Crystal record: ScIrCoAl (F-43m)

This crystal was built from HfIrCoAl (F-43m) by replacing Hf by Sc.

Method
We optimised the atoms and lattice with plane-wave r2SCAN in our DFT code, keeping the symmetry. For comparison we relaxed it with the hybrid HSE06 (our DFT code), PBEsol (our DFT code) and the machine-learned potential PET-OMat-S.

Computing times, on virtual CPUs of a shared AMD EPYC server
Method | k-points | One run
r2SCAN (our DFT code) | 10×10×10 | 27 s on 1 CPU
PBEsol (our DFT code) | 10×10×10 | 32 s on 1 CPU
r2SCAN-L (VASP) | 10×10×10 | not given
TPSS (VASP) | 10×10×10 | not given
MN12-SX (VASP) | 8×8×8 | not given
HSE06 (our DFT code) | 8×8×8 | 57 s on 2 CPUs
RPA@PBEsol (VASP) | n/a | not given
PET-OMat-S | n/a | under 1 s on 1 CPU
PBEsol+DMFT (w2dynamics) | 18×18×18 | not given
One run is the wall time to compute the 4-atom cell from scratch, at fixed geometry with those k-points, plus any analysis of its bands, orbitals and charges, which differs between methods. MN12-SX (VASP) takes its exact exchange from every second k-point along each axis. The RPA's time for a cell covers about twenty starts of its program, on the primitive cell and several k-meshes, which count as one run. DMFT's k-points and times are for primitive cells, which can have fewer atoms, and one run covers its bands and all the iterations of its loop.

The properties listed below are for a state with no moment on Co. HSE06 tends to make a metal's bands too wide and its moments too large, so a GGA is often nearer to measurement. The density of states is a broadened average over interpolated bands, and can be 20% or more from the value at the Fermi level itself.

Structure
The crystal is cubic (F-43m). Its primitive cell in JSON:
{"lattice_angstrom": [[0.0, 3.0427, 3.0427], [3.0427, 0.0, 3.0427], [3.0427, 3.0427, 0.0]], "species": ["Al", "Co", "Sc", "Ir"], "fractional": [[0.5, 0.5, 0.5], [0.75, 0.75, 0.75], [0.0, 0.0, 0.0], [0.25, 0.25, 0.25]]}

Properties
Formation energy (eV/atom): r2SCAN gives −0.786, HSE06 gives −0.823, PBEsol gives −0.761, PET-OMat-S gives −0.761
Volume per atom (Å³): r2SCAN gives 14.09, HSE06 gives 14.01, PBEsol gives 13.89, PET-OMat-S gives 14.39
Bulk modulus (GPa): HSE06 gives 187, PBEsol gives 185, PET-OMat-S gives 170
Density of states at E_F (states/eV per atom): r2SCAN gives 0.14, HSE06 gives 0.05, PBEsol gives 0.18
Shear modulus (GPa): HSE06 gives 123, PBEsol gives 101, PET-OMat-S gives 83
Debye temperature from elasticity (K): HSE06 gives 490, PBEsol gives 445, PET-OMat-S gives 407
Highest phonon at Γ (cm⁻¹): r2SCAN gives 326, HSE06 gives 331, PBEsol gives 322, PET-OMat-S gives 308

It has no band gap in r2SCAN. It has none in HSE06 either. Dynamical mean-field theory (PBEsol+DMFT in w2dynamics; U = 7.3 eV and J = 0.88 eV on Co d) describes the paramagnet at 600 K. Such results depend on U and J. The paramagnet is a Fermi liquid. It has a mass enhancement of 1.3 and no large unscreened d moment.

Stability
At 0 K, r2SCAN finds no imaginary vibration at the zone centre. The RPA's numerical error is about 5 meV per atom in a crystal with a clear gap and 15 in one without (40 in a magnetic metal), or at times three times that, so it doesn't resolve smaller differences. Its formation energies count from magnetic elements whose own energies can be 0.1 to 0.2 eV per atom off. In RPA@PBEsol (VASP), at the r2SCAN geometry and so with some strain energy, this crystal's formation energy from the elements is −0.767 eV/atom.